Relaxed structures: In2O3

In In2O3, every In atom was replaced by Al, Ga or Y. Each began in the structure of In2O3, and the atoms and the lattice relaxed within its symmetry.

Al2O3 (Ia-3), relaxed in r2SCAN (VASP):
{"group": "Ia-3", "cell": {"a": 8.88}, "sites": [["Al", "8b", 0.25, 0.25, 0.25], ["Al", "24d", 0, 0.25, 0.4623], ["O", "48e", 0.1107, 0.1596, 0.6141]]}

Ga2O3 (Ia-3), relaxed in r2SCAN (VASP):
{"group": "Ia-3", "cell": {"a": 9.286}, "sites": [["Ga", "8b", 0.25, 0.25, 0.25], ["Ga", "24d", 0, 0.25, 0.4643], ["O", "48e", 0.1104, 0.1578, 0.6155]]}

Y2O3 (Ia-3), held on the lattice of In2O3, relaxed in r2SCAN (VASP):
{"group": "Ia-3", "cell": {"a": 10.178}, "sites": [["O", "48e", 0.107, 0.1528, 0.6212], ["Y", "8b", 0.25, 0.25, 0.25], ["Y", "24d", 0, 0.25, 0.4678]]}

Y2O3 (Ia-3), held on the lattice of In2O3, relaxed in PBEsol (VASP):
{"group": "Ia-3", "cell": {"a": 10.172}, "sites": [["O", "48e", 0.1074, 0.1524, 0.6212], ["Y", "8b", 0.25, 0.25, 0.25], ["Y", "24d", 0, 0.25, 0.4677]]}
